Relaxed structures: Zr2Co2Cu

In Zr2Co2Cu, every Cu atom was replaced by Ni, Ag or Au. Each began in the structure of Zr2Co2Cu, and the atoms and the lattice relaxed within its symmetry.

Zr2Co2Cu (Immm), relaxed in vdW-DF3-opt2 (Quantum ESPRESSO):
{"group": "Immm", "cell": {"a": 3.963, "b": 5.141, "c": 7.396}, "sites": [["Co", "4g", 0, 0.2797, 0], ["Cu", "2b", 0, 0.5, 0.5], ["Zr", "4i", 0, 0, 0.2904]]}

Zr2Co2Cu (Immm), relaxed in HSE06 (our DFT code):
{"group": "Immm", "cell": {"a": 4.066, "b": 5.147, "c": 7.326}, "sites": [["Co", "4g", 0, 0.2931, 0], ["Cu", "2b", 0, 0.5, 0.5], ["Zr", "4i", 0, 0, 0.2825]]}

Zr2Co2Ni (Immm), relaxed in vdW-DF3-opt2 (Quantum ESPRESSO):
{"group": "Immm", "cell": {"a": 3.939, "b": 5.019, "c": 7.475}, "sites": [["Co", "4g", 0, 0.2733, 0], ["Ni", "2b", 0, 0.5, 0.5], ["Zr", "4i", 0, 0, 0.2922]]}

Zr2Co2Ni (Immm), relaxed in HSE06 (our DFT code) (doubtful: it relaxed to a cell whose proportions differ from the given one's by over 8%):
{"group": "Immm", "cell": {"a": 4.013, "b": 5.212, "c": 7.17}, "sites": [["Co", "4g", 0, 0.2975, 0], ["Ni", "2b", 0, 0.5, 0.5], ["Zr", "4i", 0, 0, 0.2763]]}

Zr2Co2Ag (Immm), spin-polarized, relaxed in PBEsol (our DFT code):
{"group": "Immm", "cell": {"a": 4.154, "b": 5.256, "c": 7.307}, "sites": [["Ag", "2b", 0, 0.5, 0.5], ["Co", "4g", 0, 0.2918, 0], ["Zr", "4i", 0, 0, 0.2886]]}

Zr2Co2Au (Immm), spin-polarized, relaxed in HSE06 (our DFT code) (doubtful):
{"group": "Immm", "cell": {"a": 4.192, "b": 5.643, "c": 7.287}, "sites": [["Au", "2b", 0, 0.5, 0.5], ["Co", "4g", 0, 0.3036, 0], ["Zr", "4i", 0, 0, 0.2907]]}

Zr2Co2Ag (Immm), held on the lattice of Zr2Co2Cu, relaxed in HSE06 (our DFT code):
{"group": "Immm", "cell": {"a": 4.066, "b": 5.148, "c": 7.324}, "sites": [["Ag", "2b", 0, 0.5, 0.5], ["Co", "4g", 0, 0.2987, 0], ["Zr", "4i", 0, 0, 0.2846]]}
